Relaxed structures: BaSrAuSb

In BaSrAuSb, every Sb atom was replaced by P, As or Bi. Each began in the structure of BaSrAuSb, and the atoms and the lattice relaxed within its symmetry.

BaSrAuSb (F-43m), relaxed in PBEsol (VASP):
{"group": "F-43m", "cell": {"a": 7.947}, "sites": [["Au", "4c", 0.25, 0.25, 0.25], ["Ba", "4a", 0, 0, 0], ["Sb", "4d", 0.25, 0.25, 0.75], ["Sr", "4b", 0, 0, 0.5]]}

BaSrAuSb (F-43m), relaxed in LDA (GPAW):
{"group": "F-43m", "cell": {"a": 7.858}, "sites": [["Au", "4c", 0.25, 0.25, 0.25], ["Ba", "4a", 0, 0, 0], ["Sb", "4d", 0.25, 0.25, 0.75], ["Sr", "4b", 0, 0, 0.5]]}

BaSrAuSb (F-43m), relaxed in r2SCAN+rVV10 (VASP):
{"group": "F-43m", "cell": {"a": 8.037}, "sites": [["Au", "4c", 0.25, 0.25, 0.25], ["Ba", "4a", 0, 0, 0], ["Sb", "4d", 0.25, 0.25, 0.75], ["Sr", "4b", 0, 0, 0.5]]}

BaSrAuP (F-43m), relaxed in PBEsol (VASP):
{"group": "F-43m", "cell": {"a": 7.586}, "sites": [["Au", "4c", 0.25, 0.25, 0.25], ["Ba", "4a", 0, 0, 0], ["P", "4d", 0.25, 0.25, 0.75], ["Sr", "4b", 0, 0, 0.5]]}

BaSrAuP (F-43m), relaxed in LDA (GPAW):
{"group": "F-43m", "cell": {"a": 7.521}, "sites": [["Au", "4c", 0.25, 0.25, 0.25], ["Ba", "4a", 0, 0, 0], ["P", "4d", 0.25, 0.25, 0.75], ["Sr", "4b", 0, 0, 0.5]]}

BaSrAuP (F-43m), relaxed in r2SCAN+rVV10 (VASP):
{"group": "F-43m", "cell": {"a": 7.664}, "sites": [["Au", "4c", 0.25, 0.25, 0.25], ["Ba", "4a", 0, 0, 0], ["P", "4d", 0.25, 0.25, 0.75], ["Sr", "4b", 0, 0, 0.5]]}

BaSrAuAs (F-43m), relaxed in PBEsol (VASP):
{"group": "F-43m", "cell": {"a": 7.688}, "sites": [["As", "4d", 0.25, 0.25, 0.75], ["Au", "4c", 0.25, 0.25, 0.25], ["Ba", "4a", 0, 0, 0], ["Sr", "4b", 0, 0, 0.5]]}

BaSrAuAs (F-43m), relaxed in LDA (GPAW):
{"group": "F-43m", "cell": {"a": 7.613}, "sites": [["As", "4d", 0.25, 0.25, 0.75], ["Au", "4c", 0.25, 0.25, 0.25], ["Ba", "4a", 0, 0, 0], ["Sr", "4b", 0, 0, 0.5]]}

BaSrAuAs (F-43m), relaxed in r2SCAN+rVV10 (VASP):
{"group": "F-43m", "cell": {"a": 7.762}, "sites": [["As", "4d", 0.25, 0.25, 0.75], ["Au", "4c", 0.25, 0.25, 0.25], ["Ba", "4a", 0, 0, 0], ["Sr", "4b", 0, 0, 0.5]]}

BaSrAuBi (F-43m), relaxed in PBEsol (VASP):
{"group": "F-43m", "cell": {"a": 8.032}, "sites": [["Au", "4c", 0.25, 0.25, 0.25], ["Ba", "4a", 0, 0, 0], ["Bi", "4d", 0.25, 0.25, 0.75], ["Sr", "4b", 0, 0, 0.5]]}

BaSrAuBi (F-43m), relaxed in LDA (GPAW):
{"group": "F-43m", "cell": {"a": 7.945}, "sites": [["Au", "4c", 0.25, 0.25, 0.25], ["Ba", "4a", 0, 0, 0], ["Bi", "4d", 0.25, 0.25, 0.75], ["Sr", "4b", 0, 0, 0.5]]}

BaSrAuBi (F-43m), relaxed in r2SCAN+rVV10 (VASP):
{"group": "F-43m", "cell": {"a": 8.112}, "sites": [["Au", "4c", 0.25, 0.25, 0.25], ["Ba", "4a", 0, 0, 0], ["Bi", "4d", 0.25, 0.25, 0.75], ["Sr", "4b", 0, 0, 0.5]]}

BaSrAuAs (F-43m), held on the lattice of BaSrAuSb, relaxed in r2SCAN (VASP):
{"group": "F-43m", "cell": {"a": 8.087}, "sites": [["As", "4d", 0.25, 0.25, 0.75], ["Au", "4c", 0.25, 0.25, 0.25], ["Ba", "4a", 0, 0, 0], ["Sr", "4b", 0, 0, 0.5]]}

BaSrAuAs (F-43m), held on the lattice of BaSrAuSb, relaxed in PBEsol (VASP):
{"group": "F-43m", "cell": {"a": 7.947}, "sites": [["As", "4d", 0.25, 0.25, 0.75], ["Au", "4c", 0.25, 0.25, 0.25], ["Ba", "4a", 0, 0, 0], ["Sr", "4b", 0, 0, 0.5]]}

BaSrAuAs (F-43m), held on the lattice of BaSrAuSb, relaxed in LDA (GPAW):
{"group": "F-43m", "cell": {"a": 7.858}, "sites": [["As", "4d", 0.25, 0.25, 0.75], ["Au", "4c", 0.25, 0.25, 0.25], ["Ba", "4a", 0, 0, 0], ["Sr", "4b", 0, 0, 0.5]]}

BaSrAuAs (F-43m), held on the lattice of BaSrAuSb, relaxed in r2SCAN+rVV10 (VASP):
{"group": "F-43m", "cell": {"a": 8.037}, "sites": [["As", "4d", 0.25, 0.25, 0.75], ["Au", "4c", 0.25, 0.25, 0.25], ["Ba", "4a", 0, 0, 0], ["Sr", "4b", 0, 0, 0.5]]}
